Relaxed structures: TiSi3O8

In TiSi3O8, one O atom in 24 (site 2 of 3) was replaced by N, F or Cl. All runs used one cell of 36 atoms, in which the atoms and the lattice relaxed.

TiSi3O8 (Immm), relaxed in PBEsol (GPAW):
{"group": "Immm", "cell": {"a": 5.539, "b": 6.047, "c": 6.15}, "sites": [["O", "4i", 0, 0, 0.3106], ["O", "4j", 0, 0.5, 0.1866], ["O", "8n", 0.2323, 0.2003, 0], ["Si", "2a", 0, 0, 0], ["Si", "4f", 0.2468, 0.5, 0], ["Ti", "2b", 0, 0.5, 0.5]]}

N substituting for O (site 2 of 3) in TiSi3O8 (Immm), 1 in 24, spin-polarized, relaxed in PBEsol (GPAW):
{"group": "Imm2", "cell": {"a": 6.053, "b": 16.637, "c": 6.179}, "sites": [["N", "2a", 0, 0, 0.6897], ["O", "2a", 0, 0, 0.3134], ["O", "2b", 0, 0.5, 0.3114], ["O", "2b", 0, 0.5, 0.6891], ["O", "4d", 0, 0.1668, 0.3111], ["O", "4d", 0, 0.1681, 0.6887], ["O", "4d", 0, 0.3333, 0.3133], ["O", "4d", 0, 0.3337, 0.6867], ["O", "8e", 0.1997, 0.4228, 0.0007], ["O", "8e", 0.2001, 0.2441, 0.9997], ["O", "8e", 0.2005, 0.0896, 0.9992], ["Si", "2b", 0, 0.5, 0.9992], ["Si", "4d", 0, 0.083, 0.4994], ["Si", "4d", 0, 0.1666, 0.9966], ["Si", "4d", 0, 0.2513, 0.5001], ["Si", "4d", 0, 0.4156, 0.4997], ["Ti", "2a", 0, 0, 0.0065], ["Ti", "4d", 0, 0.3329, 0.0006]]}

F substituting for O (site 2 of 3) in TiSi3O8 (Immm), 1 in 24, spin-polarized, relaxed in PBEsol (GPAW):
{"group": "Imm2", "cell": {"a": 5.981, "b": 16.765, "c": 6.197}, "sites": [["F", "2a", 0, 0, 0.6973], ["O", "2a", 0, 0, 0.3292], ["O", "2b", 0, 0.5, 0.3111], ["O", "2b", 0, 0.5, 0.6893], ["O", "4d", 0, 0.1676, 0.6856], ["O", "4d", 0, 0.1681, 0.3077], ["O", "4d", 0, 0.3344, 0.3117], ["O", "4d", 0, 0.3347, 0.6861], ["O", "8e", 0.1993, 0.089, 0.9972], ["O", "8e", 0.2011, 0.243, 0.9971], ["O", "8e", 0.2049, 0.4234, 0.0051], ["Si", "2b", 0, 0.5, 0.0048], ["Si", "4d", 0, 0.0887, 0.4913], ["Si", "4d", 0, 0.1666, 0.9918], ["Si", "4d", 0, 0.2539, 0.4976], ["Si", "4d", 0, 0.416, 0.4991], ["Ti", "2a", 0, 0, 0.0301], ["Ti", "4d", 0, 0.3327, 0.9995]]}
